Relaxed structures: CoSn2

In CoSn2, every Co atom was replaced by Ni, Ir or Pt. Each began in the structure of CoSn2, and the atoms and the lattice relaxed within its symmetry.

CoSn2 (I4/mcm), relaxed in r2SCAN (VASP):
{"group": "I4/mcm", "cell": {"a": 6.316, "c": 5.429}, "sites": [["Co", "4a", 0, 0, 0.25], ["Sn", "8h", 0.1669, 0.3331, 0.5]]}

NiSn2 (I4/mcm), relaxed in PBEsol (Quantum ESPRESSO):
{"group": "I4/mcm", "cell": {"a": 6.345, "c": 5.5}, "sites": [["Ni", "4a", 0, 0, 0.25], ["Sn", "8h", 0.167, 0.333, 0.5]]}

IrSn2 (I4/mcm), unstable to distortion according to a learned potential, relaxed in r2SCAN (VASP):
{"group": "I4/mcm", "cell": {"a": 6.453, "c": 5.741}, "sites": [["Ir", "4a", 0, 0, 0.25], ["Sn", "8h", 0.1599, 0.3401, 0.5]]}

IrSn2 (I4/mcm), unstable to distortion according to a learned potential, relaxed in PBEsol (Quantum ESPRESSO):
{"group": "I4/mcm", "cell": {"a": 6.419, "c": 5.685}, "sites": [["Ir", "4a", 0, 0, 0.25], ["Sn", "8h", 0.1597, 0.3403, 0.5]]}

PtSn2 (I4/mcm), relaxed in r2SCAN (VASP):
{"group": "I4/mcm", "cell": {"a": 6.629, "c": 5.787}, "sites": [["Pt", "4a", 0, 0, 0.25], ["Sn", "8h", 0.159, 0.341, 0.5]]}

PtSn2 (I4/mcm), relaxed in PBEsol (Quantum ESPRESSO):
{"group": "I4/mcm", "cell": {"a": 6.602, "c": 5.7}, "sites": [["Pt", "4a", 0, 0, 0.25], ["Sn", "8h", 0.1584, 0.3416, 0.5]]}

IrSn2 (I4/mcm), held on the lattice of CoSn2, relaxed in r2SCAN (VASP):
{"group": "I4/mcm", "cell": {"a": 6.316, "c": 5.43}, "sites": [["Ir", "4a", 0, 0, 0.25], ["Sn", "8h", 0.1577, 0.3423, 0.5]]}

IrSn2 (I4/mcm), held on the lattice of CoSn2, relaxed in PBEsol (Quantum ESPRESSO):
{"group": "I4/mcm", "cell": {"a": 6.277, "c": 5.391}, "sites": [["Ir", "4a", 0, 0, 0.25], ["Sn", "8h", 0.1576, 0.3424, 0.5]]}
